Relaxed structures: ScIn3Al2N6

A uniaxial stress strained ScIn3Al2N6 along [0001]. Positive strain is tensile. The atoms and the rest of the lattice relaxed, so that the only stress is the imposed one.

ScIn3Al2N6 (P3m1), +1.5% uniaxial strain along [0001], relaxed in PBEsol (VASP):
{"group": "P3m1", "cell": {"a": 3.37, "c": 16.671}, "sites": [["Al", "1a", 0, 0, 0.996], ["Al", "1c", "2/3", "1/3", 0.5015], ["In", "1a", 0, 0, 0.3396], ["In", "1c", "2/3", "1/3", 0.16], ["In", "1c", "2/3", "1/3", 0.8337], ["N", "1a", 0, 0, 0.2098], ["N", "1a", 0, 0, 0.5348], ["N", "1a", 0, 0, 0.883], ["N", "1c", "2/3", "1/3", 0.0278], ["N", "1c", "2/3", "1/3", 0.3886], ["N", "1c", "2/3", "1/3", 0.7033], ["Sc", "1a", 0, 0, 0.6619]]}

ScIn3Al2N6 (P3m1), +3% uniaxial strain along [0001], relaxed in PBEsol (VASP):
{"group": "P3m1", "cell": {"a": 3.357, "c": 16.917}, "sites": [["Al", "1a", 0, 0, 0.9958], ["Al", "1c", "2/3", "1/3", 0.5008], ["In", "1a", 0, 0, 0.3389], ["In", "1c", "2/3", "1/3", 0.1595], ["In", "1c", "2/3", "1/3", 0.8334], ["N", "1a", 0, 0, 0.2102], ["N", "1a", 0, 0, 0.535], ["N", "1a", 0, 0, 0.8838], ["N", "1c", "2/3", "1/3", 0.0282], ["N", "1c", "2/3", "1/3", 0.3889], ["N", "1c", "2/3", "1/3", 0.7042], ["Sc", "1a", 0, 0, 0.6614]]}

ScIn3Al2N6 (P3m1), +4.5% uniaxial strain along [0001], relaxed in PBEsol (VASP):
{"group": "P3m1", "cell": {"a": 3.345, "c": 17.164}, "sites": [["Al", "1a", 0, 0, 0.9955], ["Al", "1c", "2/3", "1/3", 0.5002], ["In", "1a", 0, 0, 0.3383], ["In", "1c", "2/3", "1/3", 0.1591], ["In", "1c", "2/3", "1/3", 0.8332], ["N", "1a", 0, 0, 0.2106], ["N", "1a", 0, 0, 0.5352], ["N", "1a", 0, 0, 0.8844], ["N", "1c", "2/3", "1/3", 0.0285], ["N", "1c", "2/3", "1/3", 0.3892], ["N", "1c", "2/3", "1/3", 0.7048], ["Sc", "1a", 0, 0, 0.6609]]}

ScIn3Al2N6 (P3m1), +4.5% uniaxial strain along [0001], other dimensions held, relaxed in PBEsol (VASP):
{"group": "P3m1", "cell": {"a": 3.384, "c": 17.164}, "sites": [["Al", "1a", 0, 0, 0.9955], ["Al", "1c", "2/3", "1/3", 0.5003], ["In", "1a", 0, 0, 0.3389], ["In", "1c", "2/3", "1/3", 0.1597], ["In", "1c", "2/3", "1/3", 0.8336], ["N", "1a", 0, 0, 0.2102], ["N", "1a", 0, 0, 0.5351], ["N", "1a", 0, 0, 0.8838], ["N", "1c", "2/3", "1/3", 0.0283], ["N", "1c", "2/3", "1/3", 0.3888], ["N", "1c", "2/3", "1/3", 0.7043], ["Sc", "1a", 0, 0, 0.6614]]}
